Crystal record: Y2Sc3InN6 (C2/m)

This crystal was built from Y2Sc3AlN6 (C2/m; itself made from ScN by substitution) by replacing Al by In.

We optimised the atoms and lattice with plane-wave PBE in our DFT code, keeping the symmetry. We then ran G0W0@PBEsol (VASP) on the result. For comparison we relaxed it with the machine-learned potential PET-OMAD-S+D3(BJ) and r2SCAN (our DFT code).

Computing times, on virtual CPUs of a shared Intel Xeon (Granite Rapids) server
Method | k-points | One run
PBE (our DFT code) | 5×5×5 | 1.9 min on 1 CPU
r2SCAN (our DFT code) | 5×5×5 | 42 s on 1 CPU
PBE0 (VASP) | 3×3×3 | not given
G0W0@PBEsol (VASP) | 2×2×2 | not given
PET-OMAD-S+D3(BJ) | n/a | under 1 s on 1 CPU
One run is the wall time to compute the 12-atom cell from scratch, at fixed geometry with those k-points, plus any analysis of its bands, orbitals and charges, which differs between methods.

The G0W0@PBEsol gap is rough, as its k-mesh is coarse.

The crystal is monoclinic, C2/m (No. 12), with a = 5.772 Å, b = 9.923 Å, c = 5.720 Å, β = 109.8°. Its sites are N 4i (0.724, 0, 0.251), 8j (0.257, 0.168, 0.244); In 2a (0, 0, 0); Sc 2d (0, 1/2, 1/2), 4g (0, 0.336, 0); Y 4h (0, 0.167, 1/2). Y has 6 N at 2.33 to 2.41 Å; Sc has 6 N at 2.22 to 2.35 Å; In has 6 N at 2.35 to 2.48 Å.

Property | PBE | G0W0@PBEsol | PET-OMAD-S+D3(BJ) | r2SCAN
Band gap (eV) | 0.73 | 1.56 | n/a | 1.09
Formation energy (eV/atom) | −1.410 | n/a | −1.734 | −1.694
Volume per atom (Å³) | 12.85 | n/a | 12.13 | 12.69
Mean static permittivity | 62.3 | n/a | n/a | n/a
Bulk modulus (GPa) | 174 | n/a | 191 | 189
Harmonic-mean electron mass (m_e) | 0.338 | n/a | n/a | n/a

In PBE the gap is indirect; the valence edge is mainly N p; the conduction edge is mainly Sc d and Y d. The hybrid PBE0 in the program VASP disagrees on the band gap, giving 2.50 eV.

At 0 K, PBE finds no imaginary vibration at the zone centre.